Computed properties of Ti2FeCoSb2 (R3m)

The starting structure is a calculated one, made by putting other elements into a structure from the Materials Project or the Crystallography Open Database and relaxing it with the learned potential PET-OMat.

Method
The geometry is from r2SCAN (VASP, 500 eV cutoff) under symmetry constraints. Values from PBEsol (Quantum ESPRESSO) and the machine-learned potential SevenNet-0 follow a separate relaxation.

Computing times, on virtual CPUs of a shared Intel Xeon server
Method | k-points | One run
r2SCAN (VASP) | 10×10×10 | not given
r2SCAN (GPAW) | 10×10×10 | 41 min on 8 CPUs
PBEsol (Quantum ESPRESSO) | 10×10×10 | not given
MS2 (VASP) | 10×10×10 | not given
SevenNet-0 | n/a | under 1 s on 1 CPU
PBEsol+DMFT (w2dynamics) | 10×10×10 | not given
One run is the wall time to compute the 6-atom cell from scratch, at fixed geometry with those k-points, plus any analysis of its bands, orbitals and charges, which differs between methods. DMFT's k-points and times are for primitive cells, which can have fewer atoms, and one run covers its bands and all the iterations of its loop.

r2SCAN tends to overstate a metal's moments. Bulk Ti2FeCoSb2 was computed with parallel spins. At its relaxed geometry under PBEsol, one antiparallel start ends about 25 meV per magnetic atom higher, and no other order was tried. That test may not hold for r2SCAN, which finds much larger moments.

Structure
data_Ti2FeCoSb2
_symmetry_space_group_name_H-M 'R3m'
_symmetry_Int_Tables_number 160
_cell_length_a 4.174
_cell_length_b 4.174
_cell_length_c 20.615
_cell_angle_alpha 90
_cell_angle_beta 90
_cell_angle_gamma 120
loop_
_atom_site_label
_atom_site_fract_x
_atom_site_fract_y
_atom_site_fract_z
Ti1 0 0 0.9983
Ti2 0 0 0.5006
Fe1 0 0 0.1254
Co1 0 0 0.6246
Sb1 0 0 0.2501
Sb2 0 0 0.7476

Properties
Property | Method and value
Formation energy (eV/atom) | PBEsol gives −0.537, SevenNet-0 gives −0.585
Spin moment per atom (μB) | PBEsol gives 0.15
Volume per atom (Å³) | PBEsol gives 16.64, SevenNet-0 gives 17.10
Bulk modulus (GPa) | SevenNet-0 gives 118

Dynamical mean-field theory (PBEsol+DMFT in w2dynamics; U = 7.3 eV and J = 0.88 eV on Co d; U = 6.6 eV and J = 0.82 eV on Fe d; U = 3.7 eV and J = 0.57 eV on Ti d; a static U of 2 eV on Sb p) describes the paramagnet at 600 K. Such results depend on U and J, and some true Mott insulators stay metals. The paramagnet is a metal whose quasiparticles are damped, so its mass enhancement is rough. It has a mass enhancement of 1.8 and unscreened d moments of up to 0.9 μB.

Stability
At 0 K, SevenNet-0 finds no imaginary vibration in a supercell of 24 atoms.